Relaxed structures: Pd3Ni3Ag2Sn4

One point defect at a time was put into Pd3Ni3Ag2Sn4: Pd vacancy (11-fold site); Pd vacancy (14-fold site). The perfect cell has 24 atoms. Its lattice was held, and the atoms relaxed.

A neutral Pd vacancy (11-fold site) in Pd3Ni3Ag2Sn4 (P2/m), 24-atom cell, relaxed in r2SCAN:
23
Lattice="-5.571 4.4804 0.0319 5.571 4.4804 -0.0319 0.0438 -4.4804 -7.7657" pbc="T T T"
Ag 2.888 -0.094 -7.726
Ag -2.683 0.094 -7.694
Pd -1.647 -2.24 -6.503
Sn 1.071 2.24 -6.455
Sn 1.102 -2.24 -6.448
Ni 1.412 0.003 -5.297
Ni 1.411 4.477 -5.297
Sn -1.258 0.054 -5.141
Sn -1.258 4.427 -5.141
Ag -2.758 2.24 -3.974
Pd 0.022 2.24 -3.906
Ag 2.828 2.24 -3.878
Pd 0.021 6.721 -3.836
Sn 1.299 -0.017 -2.684
Sn 1.299 4.497 -2.684
Ni -1.335 -0.042 -2.491
Ni -1.335 4.523 -2.491
Sn -1.159 2.24 -1.34
Pd 1.582 2.24 -1.274
Sn -1.14 6.721 -1.154
Pd 1.639 6.721 -1.244
Ni -5.531 4.467 0.014
Ni 0.04 4.494 -0.018

A neutral Pd vacancy (11-fold site) in Pd3Ni3Ag2Sn4 (P2/m), 24-atom cell, relaxed in PBEsol:
23
Lattice="-5.5235 4.456 0.0317 5.5235 4.456 -0.0317 0.0435 -4.456 -7.7177" pbc="T T T"
Ag 2.858 -0.077 -7.693
Ag -2.666 0.077 -7.661
Pd -1.61 -2.228 -6.458
Sn 1.128 -2.228 -6.401
Sn 1.075 2.228 -6.404
Ni 1.434 0.004 -5.258
Ni 1.434 4.452 -5.258
Sn -1.25 0.07 -5.128
Sn -1.25 4.386 -5.128
Ag -2.731 2.228 -3.927
Pd 0.026 2.228 -3.871
Ag 2.806 2.228 -3.858
Pd 0.022 6.684 -3.817
Sn 1.293 -0.016 -2.666
Sn 1.293 4.472 -2.666
Ni -1.355 -0.05 -2.488
Ni -1.355 4.506 -2.488
Sn -1.166 2.228 -1.335
Pd 1.559 2.228 -1.265
Pd 1.594 6.684 -1.233
Sn -1.153 6.684 -1.132
Ni -5.486 4.454 0.02
Ni 0.038 4.458 -0.011

A neutral Pd vacancy (14-fold site) in Pd3Ni3Ag2Sn4 (P2/m), 24-atom cell, relaxed in r2SCAN:
{"group": "C2/m", "cell": {"a": 11.142, "b": 8.961, "c": 9.506, "beta": 125.22}, "sites": [["Ag", "4g", 0, 0.2523, 0], ["Ag", "4i", 0.2413, 0, 0.5067], ["Ni", "4e", 0.25, 0.25, 0], ["Ni", "8j", 0.2171, 0.2533, 0.6781], ["Pd", "2d", 0, 0.5, 0.5], ["Pd", "4i", 0.0209, 0, 0.8356], ["Pd", "4i", 0.0256, 0.5, 0.8363], ["Sn", "4i", 0.2341, 0, 0.1689], ["Sn", "4i", 0.2388, 0.5, 0.1764], ["Sn", "8j", 0.0325, 0.2472, 0.3468]]}

A neutral Pd vacancy (14-fold site) in Pd3Ni3Ag2Sn4 (P2/m), 24-atom cell, relaxed in PBEsol:
{"group": "C2/m", "cell": {"a": 11.047, "b": 8.912, "c": 9.44, "beta": 125.16}, "sites": [["Ag", "4g", 0, 0.252, 0], ["Ag", "4i", 0.2413, 0, 0.506], ["Ni", "4e", 0.25, 0.25, 0], ["Ni", "8j", 0.22, 0.254, 0.6777], ["Pd", "2d", 0, 0.5, 0.5], ["Pd", "4i", 0.0212, 0, 0.836], ["Pd", "4i", 0.0254, 0.5, 0.8366], ["Sn", "4i", 0.2337, 0, 0.169], ["Sn", "4i", 0.2387, 0.5, 0.1775], ["Sn", "8j", 0.0326, 0.2471, 0.3466]]}
